Orthorhombic Au2AgCu from first principles

Au2AgCu was modelled from Au2AgZn (C2/m) by replacing Zn by Cu.

Method
Our DFT code relaxed the cell in PBEsol, with our DFT code's soft PAW datasets, plane waves to 420 eV, Gaussian smearing of 0.1 eV. A copy was also relaxed with the hybrid HSE06 (our DFT code).

Computing times, on virtual CPUs of a shared Intel Xeon server
Method | k-points | One run
PBEsol (our DFT code) | 12×12×11 | 3.1 min on 1 CPU
r2SCAN+rVV10 (VASP) | 12×12×11 | not given
HSE06 (our DFT code) | 10×10×9 | 76 s on 8 CPUs
One run is the wall time to compute the 4-atom cell from scratch, at fixed geometry with those k-points, plus any analysis of its bands, orbitals and charges, which differs between methods.

The relaxed crystal lies within 0.1 Å of the higher symmetry I4/mmm. In a test of crystals so near a higher symmetry, about one in twenty had stopped over 1 meV per atom short of its minimum. The plasma energy is the unscreened one, from the bands' slopes on the Fermi surface, which was sampled on a fine grid of its own, and not on the k-mesh. It is not the plasmon's energy, which is shifted by transitions between bands. Among metals that have been measured, Drude fits to optical data mostly come within 10% of such values for simple and noble metals. They are up to about 40% lower for transition metals and their compounds, and lower still for strongly correlated ones. The mean over directions is a root mean square. Spin-orbit coupling can matter with Au: in tests on metals with 5d elements, it lowered the plasma energy by 5% typically and 17% at most. The resistivity is only the part that phonons cause in a perfect, ordered crystal, by the Boltzmann equation with harmonic phonons and no thermal expansion. In tests, half of 74 compounds measured 1.1 to 2 times r2SCAN's value, or 1.2 to 2.1 times PBEsol's, in part from their defects. A quarter measured more, carbides often several times as much, and a few about a third less than was computed. Spin-orbit coupling is left out, and can matter with Au: in tests with Ta, W, Re, Ir and Pt, leaving it out put the resistivity 4 to 36% low. The mean over directions is the inverse of the mean conductivity, and is near a polycrystal's value. HSE06 tends to make a metal's bands too wide and its moments too large, so a GGA is often nearer to measurement.

Properties
Method | Formation energy (eV/atom) | Volume per atom (Å³) | Resistivity from phonons at 300 K (mean over directions), in μΩ cm | Drude plasma energy (mean over directions), in eV
PBEsol | −0.022 | 15.56 | 2.85 | 8.06
HSE06 | −0.045 | 16.25 | n/a | n/a

It has no band gap in PBEsol. It has none in HSE06 either.

Stability
At 0 K, PBEsol finds no imaginary vibration in a supercell of 256 atoms.

Structure
data_Au2AgCu
_symmetry_space_group_name_H-M 'Immm'
_symmetry_Int_Tables_number 71
_cell_length_a 3.959
_cell_length_b 3.983
_cell_length_c 7.894
_cell_angle_alpha 90
_cell_angle_beta 90
_cell_angle_gamma 90
loop_
_atom_site_label
_atom_site_fract_x
_atom_site_fract_y
_atom_site_fract_z
Cu1 0 0 0.5
Ag1 0 0 0
Au1 0 0.5 0.2494